Relaxed structures: HfAuN

Films of HfAuN with (100) faces were cut to different thicknesses. Each has the bulk's composition, and bare surfaces. Indices refer to the conventional cell of the ordered crystal (I4/mmm). The in-plane lattice was held at the bulk's, and all atoms relaxed.

HfAuN (I4/mmm), relaxed in PBEsol (GPAW):
{"group": "I4/mmm", "cell": {"a": 3.867, "c": 12.786}, "sites": [["Au", "4c", 0, 0.5, 0], ["Hf", "4e", 0, 0, 0.1825], ["N", "4d", 0, 0.5, 0.25]]}

The (100) surface of HfAuN (I4/mmm), 3.9 Å film, relaxed in r2SCAN (VASP):
12
Lattice="12.9275 0 0 0 3.8613 0 0 0 14.9259" pbc="T T F"
Au 6.464 0 6.183
Au 0 0 6.423
N 3.435 0 6.505
N 9.492 0 6.505
Hf 4.259 1.931 6.856
Hf 8.669 1.931 6.856
Hf 2.205 0 8.07
Hf 10.723 0 8.07
N 3.029 1.931 8.421
N 9.899 1.931 8.421
Au 6.464 1.931 8.503
Au 0 1.931 8.743

The (100) surface of HfAuN (I4/mmm), 3.9 Å film, relaxed in PBEsol (GPAW):
12
Lattice="12.7852 0 0 0 3.8669 0 0 0 14.9259" pbc="T T F"
Au 0 0 6.392
Au 6.393 0 6.397
N 3.389 0 6.487
N 9.396 0 6.487
Hf 4.212 1.933 6.839
Hf 8.573 1.933 6.839
Hf 2.181 0 8.087
Hf 10.605 0 8.087
N 3.004 1.933 8.439
N 9.781 1.933 8.439
Au 0 1.933 8.529
Au 6.393 1.933 8.534

The (100) surface of HfAuN (I4/mmm), 5.8 Å film, relaxed in r2SCAN (VASP):
18
Lattice="12.9275 0 0 0 3.8613 0 0 0 16.8518" pbc="T T F"
Au 6.464 0 6.427
N 3.356 0 6.531
N 9.572 0 6.531
Au 0 0 6.585
Hf 4.14 1.931 6.677
Hf 8.788 1.931 6.677
Hf 2.344 0 8.426
Hf 10.583 0 8.426
Au 0 1.931 8.426
N 3.138 1.931 8.426
Au 6.464 1.931 8.426
N 9.789 1.931 8.426
Hf 4.14 1.931 10.175
Hf 8.788 1.931 10.175
Au 0 0 10.267
N 3.356 0 10.321
N 9.572 0 10.321
Au 6.464 0 10.425

The (100) surface of HfAuN (I4/mmm), 5.8 Å film, relaxed in PBEsol (GPAW):
18
Lattice="12.7852 0 0 0 3.8669 0 0 0 16.8518" pbc="T T F"
Au 6.393 0 6.45
N 3.308 0 6.513
N 9.477 0 6.513
Au 0 0 6.58
Hf 4.095 1.933 6.663
Hf 8.69 1.933 6.663
Hf 2.307 0 8.426
Hf 10.478 0 8.426
Au 0 1.933 8.426
N 3.105 1.933 8.426
Au 6.393 1.933 8.426
N 9.68 1.933 8.426
Hf 4.095 1.933 10.189
Hf 8.69 1.933 10.189
Au 0 0 10.272
N 3.308 0 10.339
N 9.477 0 10.339
Au 6.393 0 10.402

The (100) surface of HfAuN (I4/mmm), 7.7 Å film, relaxed in r2SCAN (VASP):
24
Lattice="12.9275 0 0 0 3.8613 0 0 0 18.7777" pbc="T T F"
Au 6.464 0 6.298
N 3.308 0 6.493
N 9.62 0 6.493
Au 0 0 6.736
Hf 4.098 1.931 6.67
Hf 8.829 1.931 6.67
Au 6.464 1.931 8.219
Hf 2.341 0 8.363
Hf 10.587 0 8.363
N 3.198 1.931 8.453
N 9.729 1.931 8.453
Au 0 1.931 8.68
Au 6.464 0 10.098
N 3.265 0 10.325
N 9.662 0 10.325
Hf 4.123 1.931 10.415
Hf 8.804 1.931 10.415
Au 0 0 10.559
Au 6.464 1.931 12.042
Hf 2.366 0 12.108
Hf 10.562 0 12.108
N 3.156 1.931 12.285
N 9.772 1.931 12.285
Au 0 1.931 12.48

The (100) surface of HfAuN (I4/mmm), 7.7 Å film, relaxed in PBEsol (GPAW):
24
Lattice="12.7852 0 0 0 3.8669 0 0 0 18.7777" pbc="T T F"
Au 6.393 0 6.348
N 3.28 0 6.47
N 9.506 0 6.47
Au 0 0 6.699
Hf 4.08 1.933 6.657
Hf 8.705 1.933 6.657
Hf 2.313 0 8.35
Hf 10.473 0 8.35
Au 6.393 1.933 8.272
N 3.179 1.933 8.451
N 9.607 1.933 8.451
Au 0 1.933 8.622
Au 6.393 0 10.156
N 3.214 0 10.327
N 9.571 0 10.327
Hf 4.08 1.933 10.428
Hf 8.705 1.933 10.428
Au 0 0 10.506
Hf 2.312 0 12.121
Hf 10.473 0 12.121
Au 6.393 1.933 12.079
N 3.113 1.933 12.308
N 9.672 1.933 12.308
Au 0 1.933 12.429
